Trigonal MgScCu2Ga2 from first principles

The starting structure is a calculated one from the Alexandria database (agm004744223).

How was it computed?
r2SCAN: meta-GGA DFT (our DFT code), gave the structure
PBEsol: plane-wave DFT (our DFT code), relaxed for itself

Computing times, on virtual CPUs of a shared AMD EPYC server
Method | k-points | One run
r2SCAN (our DFT code) | 10×10×6 | 54 s on 1 CPU
PBEsol (our DFT code) | 10×10×6 | 22 s on 1 CPU
r2SCAN+D3(BJ)-ATM+SOC (our DFT code) | 10×10×6 | 1.8 min on 1 CPU
HSE06 (our DFT code) | 8×8×5 | 41 s on 4 CPUs
RPA@r2SCAN (VASP) | n/a | not given
One run is the wall time to compute the 6-atom cell from scratch, at fixed geometry with those k-points, plus any analysis of its bands, orbitals and charges, which differs between methods. The RPA's time for a cell covers about twenty starts of its program, on the primitive cell and several k-meshes, which count as one run.

The plasma energy is the unscreened one, from the bands' slopes on the Fermi surface, which was sampled on a fine grid of its own, and not on the k-mesh. It is not the plasmon's energy, which is shifted by transitions between bands. Among metals that have been measured, Drude fits to optical data mostly come within 10% of such values for simple and noble metals. They are up to about 40% lower for transition metals and their compounds, and lower still for strongly correlated ones. The mean over directions is a root mean square. The product ρλ of resistivity and mean free path follows from the Fermi surface alone, which was sampled on a fine grid of its own, and not on the k-mesh. It assumes one mean free path λ for all electrons, and gives neither ρ nor λ by itself. The smaller it is, the less resistivity a thin film's or wire's surfaces add. As a guide to real films it is rough: among metals that have been measured, fits to resistivity against thickness match it for some, and are larger for most, at times tenfold. The mean over directions is a harmonic one, and can be far from the value in any one direction: here the values in the basal plane and along c differ by a factor of up to 1.6.

Where are the atoms?
{"space_group": "P-3m1 (No. 164)", "abc_angstrom": [4.258, 4.258, 6.106], "angles": [90, 90, 120], "sites": [["Mg", "1b", 0, 0, 0.5], ["Sc", "1a", 0, 0, 0], ["Cu", "2d", 0.3333, 0.6667, 0.2414], ["Ga", "2d", 0.6667, 0.3333, 0.2388]]}

What does the calculation predict?
Property | Method and value
Formation energy (eV/atom) | r2SCAN gives −0.388, PBEsol gives −0.384
Volume per atom (Å³) | r2SCAN gives 15.98, PBEsol gives 15.70
Drude plasma energy (mean over directions), in eV | r2SCAN gives 5.84, PBEsol gives 5.73
Resistivity times mean free path, ρλ (mean over directions), in 10⁻¹⁶ Ω m² | r2SCAN gives 11.2, PBEsol gives 10.9

It has no band gap in r2SCAN. It has none in HSE06 either. MS-PBEl in the program VASP has no result, as its relaxation didn't settle in 14 steps.

What is known of its stability?
At 0 K, PBEsol finds an imaginary vibration in a supercell of 192 atoms, which may only come from too few k-points, though PBEsol in the program VASP finds no imaginary vibration at the zone centre. The RPA's numerical error is about 5 meV per atom in a crystal with a clear gap and 15 in one without, or at times three times that, so it doesn't resolve smaller differences. In RPA@r2SCAN (VASP), at the r2SCAN geometry, this crystal's formation energy from the elements is −0.375 eV/atom.